Trigonal Ta5VC4 from first principles

This crystal was derived from Ti5VC4 (P-3m1; itself made from Ti3C2 by substitution) by replacing Ti by Ta.

PBEsol: plane-wave DFT (VASP), gave the structure
PET-OMat-S: machine-learned potential, relaxed for itself
LAK: meta-GGA DFT (VASP), at the PBEsol geometry

Computing times, on virtual CPUs of a shared server
Method | k-points | One run
PBEsol (VASP) | 12×12×2 | 2.9 min on 1 CPU
LAK (VASP) | 12×12×2 | 5.2 min on 2 CPUs
PET-OMat-S | n/a | under 1 s on 1 CPU
One run is the wall time to compute the 10-atom cell from scratch, at fixed geometry with those k-points, plus any analysis of its bands, orbitals and charges, which differs between methods.

A machine-learned potential finds that this structure, once disturbed, distorts and gains at least 211 meV per atom. The density of states is a broadened average over interpolated bands, and can be 20% or more from the value at the Fermi level itself. The formation energy's elemental references include diamond-cubic C.

Property | PBEsol | PET-OMat-S | LAK
Formation energy (eV/atom) | −0.341 | −0.370 | n/a
Volume per atom (Å³) | 12.61 | 13.03 | n/a
Density of states at E_F (states/eV per atom) | 0.64 | n/a | 0.58

It has no band gap in PBEsol, and the states at the Fermi level are mainly Ta d.

At 0 K, PET-OMat-S finds it unstable against strain.

The crystal is trigonal (P-3m1). Its primitive cell in fractional coordinates:
a, b, c = 3.081, 3.081, 15.339 Å; α, β, γ = 90°, 90°, 120°
C 0.6667 0.3333 0.9132
C 0.3333 0.6667 0.4225
C 0.6667 0.3333 0.5775
C 0.3333 0.6667 0.0868
Ta 0.3333 0.6667 0.8355
Ta 0.6667 0.3333 0.3471
Ta 0.6667 0.3333 0.1645
Ta 0.3333 0.6667 0.6529
Ta 0 0 0
V 0 0 0.5